Relaxed structures: Mg2MoInO6

Biaxial strain was applied to Mg2MoInO6 in the (0001) plane. Positive strain is tensile. The atoms and the rest of the lattice relaxed, so that the only stress is the imposed one.

Mg2MoInO6 (R3), spin-polarized, relaxed in r2SCAN (VASP):
{"group": "R3", "cell": {"a": 5.221, "c": 14.081}, "sites": [["In", "3a", 0, 0, 0.7967], ["Mg", "3a", 0, 0, 0.0095], ["Mg", "3a", 0, 0, 0.511], ["Mo", "3a", 0, 0, 0.3053], ["O", "9b", 0.0052, 0.3576, 0.575], ["O", "9b", 0.0509, 0.6793, 0.0691]]}

Mg2MoInO6 (R3), spin-polarized, relaxed in PBEsol (Quantum ESPRESSO):
{"group": "R3", "cell": {"a": 5.229, "c": 14.009}, "sites": [["In", "3a", 0, 0, 0.7955], ["Mg", "3a", 0, 0, 0.0101], ["Mg", "3a", 0, 0, 0.5113], ["Mo", "3a", 0, 0, 0.305], ["O", "9b", 0.004, 0.3594, 0.5754], ["O", "9b", 0.0509, 0.6779, 0.0688]]}

Mg2MoInO6 (R3), spin-polarized, relaxed in MS1 (VASP):
{"group": "R3", "cell": {"a": 5.24, "c": 14.14}, "sites": [["In", "3a", 0, 0, 0.7834], ["Mg", "3a", 0, 0, 0.4969], ["Mg", "3a", 0, 0, 0.9962], ["Mo", "3a", 0, 0, 0.2914], ["O", "9b", 0.0044, 0.3575, 0.5612], ["O", "9b", 0.051, 0.6789, 0.0551]]}

Mg2MoInO6 (R3), spin-polarized, relaxed in HSE06 (VASP):
{"group": "R3", "cell": {"a": 5.212, "c": 14.07}, "sites": [["In", "3a", 0, 0, 0.7972], ["Mg", "3a", 0, 0, 0.0102], ["Mg", "3a", 0, 0, 0.5114], ["Mo", "3a", 0, 0, 0.3057], ["O", "9b", 0.0026, 0.3585, 0.5748], ["O", "9b", 0.05, 0.6763, 0.0685]]}

Mg2MoInO6 (R3), -1% biaxial strain in the (0001) plane, spin-polarized, relaxed in r2SCAN (VASP):
{"group": "R3", "cell": {"a": 5.168, "c": 14.197}, "sites": [["In", "3a", 0, 0, 0.7974], ["Mg", "3a", 0, 0, 0.0083], ["Mg", "3a", 0, 0, 0.5102], ["Mo", "3a", 0, 0, 0.3059], ["O", "9b", 0.006, 0.3568, 0.5751], ["O", "9b", 0.0507, 0.6809, 0.0691]]}

Mg2MoInO6 (R3), -1% biaxial strain in the (0001) plane, spin-polarized, relaxed in PBEsol (Quantum ESPRESSO):
{"group": "R3", "cell": {"a": 5.177, "c": 14.133}, "sites": [["In", "3a", 0, 0, 0.2174], ["Mg", "3a", 0, 0, 0.005], ["Mg", "3a", 0, 0, 0.5032], ["Mo", "3a", 0, 0, 0.708], ["O", "9b", 0.0128, 0.7174, 0.6116], ["O", "9b", 0.0251, 0.3382, 0.7716]]}

Mg2MoInO6 (R3), -1% biaxial strain in the (0001) plane, spin-polarized, relaxed in MS1 (VASP):
{"group": "R3", "cell": {"a": 5.188, "c": 14.251}, "sites": [["In", "3a", 0, 0, 0.7977], ["Mg", "3a", 0, 0, 0.0087], ["Mg", "3a", 0, 0, 0.51], ["Mo", "3a", 0, 0, 0.3057], ["O", "9b", 0.0053, 0.3567, 0.5752], ["O", "9b", 0.0509, 0.6805, 0.069]]}

Mg2MoInO6 (R3), -1% biaxial strain in the (0001) plane, spin-polarized, relaxed in HSE06 (VASP):
{"group": "R3", "cell": {"a": 5.16, "c": 14.182}, "sites": [["In", "3a", 0, 0, 0.7817], ["Mg", "3a", 0, 0, 0.4944], ["Mg", "3a", 0, 0, 0.9927], ["Mo", "3a", 0, 0, 0.2901], ["O", "9b", 0.0035, 0.3576, 0.5588], ["O", "9b", 0.0499, 0.6779, 0.0524]]}

Mg2MoInO6 (R3), +1% biaxial strain in the (0001) plane, spin-polarized, relaxed in r2SCAN (VASP):
{"group": "R3", "cell": {"a": 5.273, "c": 13.968}, "sites": [["In", "3a", 0, 0, 0.7959], ["Mg", "3a", 0, 0, 0.0107], ["Mg", "3a", 0, 0, 0.5117], ["Mo", "3a", 0, 0, 0.3047], ["O", "9b", 0.0043, 0.3584, 0.5748], ["O", "9b", 0.0511, 0.6779, 0.069]]}

Mg2MoInO6 (R3), +1% biaxial strain in the (0001) plane, spin-polarized, relaxed in PBEsol (Quantum ESPRESSO):
{"group": "R3", "cell": {"a": 5.281, "c": 13.892}, "sites": [["In", "3a", 0, 0, 0.219], ["Mg", "3a", 0, 0, 0.0024], ["Mg", "3a", 0, 0, 0.5018], ["Mo", "3a", 0, 0, 0.7093], ["O", "9b", 0.0098, 0.7178, 0.6116], ["O", "9b", 0.0269, 0.3363, 0.7719]]}

Mg2MoInO6 (R3), +1% biaxial strain in the (0001) plane, spin-polarized, relaxed in MS1 (VASP):
{"group": "R3", "cell": {"a": 5.292, "c": 14.027}, "sites": [["In", "3a", 0, 0, 0.2037], ["Mg", "3a", 0, 0, 0.4886], ["Mg", "3a", 0, 0, 0.9889], ["Mo", "3a", 0, 0, 0.6955], ["O", "9b", 0.0109, 0.7179, 0.5978], ["O", "9b", 0.0249, 0.3367, 0.7585]]}

Mg2MoInO6 (R3), +1% biaxial strain in the (0001) plane, spin-polarized, relaxed in HSE06 (VASP):
{"group": "R3", "cell": {"a": 5.264, "c": 13.964}, "sites": [["In", "3a", 0, 0, 0.7804], ["Mg", "3a", 0, 0, 0.4959], ["Mg", "3a", 0, 0, 0.9952], ["Mo", "3a", 0, 0, 0.289], ["O", "9b", 0.0015, 0.3591, 0.5584], ["O", "9b", 0.0501, 0.6747, 0.0522]]}

Mg2MoInO6 (R3), +2% biaxial strain in the (0001) plane, spin-polarized, relaxed in r2SCAN (VASP):
{"group": "R3", "cell": {"a": 5.325, "c": 13.855}, "sites": [["In", "3a", 0, 0, 0.2049], ["Mg", "3a", 0, 0, 0.4879], ["Mg", "3a", 0, 0, 0.988], ["Mo", "3a", 0, 0, 0.6961], ["O", "9b", 0.0099, 0.7179, 0.5976], ["O", "9b", 0.0259, 0.3366, 0.7585]]}

Mg2MoInO6 (R3), +2% biaxial strain in the (0001) plane, spin-polarized, relaxed in PBEsol (Quantum ESPRESSO):
{"group": "R3", "cell": {"a": 5.333, "c": 13.777}, "sites": [["In", "3a", 0, 0, 0.7939], ["Mg", "3a", 0, 0, 0.0127], ["Mg", "3a", 0, 0, 0.5126], ["Mo", "3a", 0, 0, 0.3039], ["O", "9b", 0.0017, 0.3609, 0.575], ["O", "9b", 0.0512, 0.675, 0.0688]]}

Mg2MoInO6 (R3), +2% biaxial strain in the (0001) plane, spin-polarized, relaxed in MS1 (VASP):
{"group": "R3", "cell": {"a": 5.345, "c": 13.92}, "sites": [["In", "3a", 0, 0, 0.7956], ["Mg", "3a", 0, 0, 0.0124], ["Mg", "3a", 0, 0, 0.5119], ["Mo", "3a", 0, 0, 0.3039], ["O", "9b", 0.0022, 0.3589, 0.5747], ["O", "9b", 0.0513, 0.6761, 0.0689]]}

Mg2MoInO6 (R3), +2% biaxial strain in the (0001) plane, spin-polarized, relaxed in HSE06 (VASP):
{"group": "R3", "cell": {"a": 5.316, "c": 13.861}, "sites": [["In", "3a", 0, 0, 0.7798], ["Mg", "3a", 0, 0, 0.4966], ["Mg", "3a", 0, 0, 0.9965], ["Mo", "3a", 0, 0, 0.2884], ["O", "9b", 0.0002, 0.3597, 0.5581], ["O", "9b", 0.0501, 0.6731, 0.0522]]}

Mg2MoInO6 (R3), +2% biaxial strain in the (0001) plane, other dimensions held, spin-polarized, relaxed in r2SCAN (VASP):
{"group": "R3", "cell": {"a": 5.325, "c": 14.08}, "sites": [["In", "3a", 0, 0, 0.2041], ["Mg", "3a", 0, 0, 0.4887], ["Mg", "3a", 0, 0, 0.9884], ["Mo", "3a", 0, 0, 0.6954], ["O", "9b", 0.0092, 0.7174, 0.5979], ["O", "9b", 0.026, 0.3354, 0.7584]]}

Mg2MoInO6 (R3), +2% biaxial strain in the (0001) plane, other dimensions held, spin-polarized, relaxed in PBEsol (Quantum ESPRESSO):
{"group": "R3", "cell": {"a": 5.333, "c": 14.009}, "sites": [["In", "3a", 0, 0, 0.7945], ["Mg", "3a", 0, 0, 0.012], ["Mg", "3a", 0, 0, 0.5116], ["Mo", "3a", 0, 0, 0.3045], ["O", "9b", 0.0004, 0.3609, 0.5754], ["O", "9b", 0.051, 0.6746, 0.0686]]}

Mg2MoInO6 (R3), +2% biaxial strain in the (0001) plane, other dimensions held, spin-polarized, relaxed in MS1 (VASP):
{"group": "R3", "cell": {"a": 5.345, "c": 14.139}, "sites": [["In", "3a", 0, 0, 0.7964], ["Mg", "3a", 0, 0, 0.012], ["Mg", "3a", 0, 0, 0.511], ["Mo", "3a", 0, 0, 0.3045], ["O", "9b", 0.0009, 0.359, 0.5749], ["O", "9b", 0.0508, 0.6755, 0.0686]]}

Mg2MoInO6 (R3), +2% biaxial strain in the (0001) plane, other dimensions held, spin-polarized, relaxed in HSE06 (VASP):
{"group": "R3", "cell": {"a": 5.316, "c": 14.069}, "sites": [["In", "3a", 0, 0, 0.7805], ["Mg", "3a", 0, 0, 0.4958], ["Mg", "3a", 0, 0, 0.996], ["Mo", "3a", 0, 0, 0.289], ["O", "9b", 0.0274, 0.3343, 0.8916], ["O", "9b", 0.0495, 0.6724, 0.052]]}
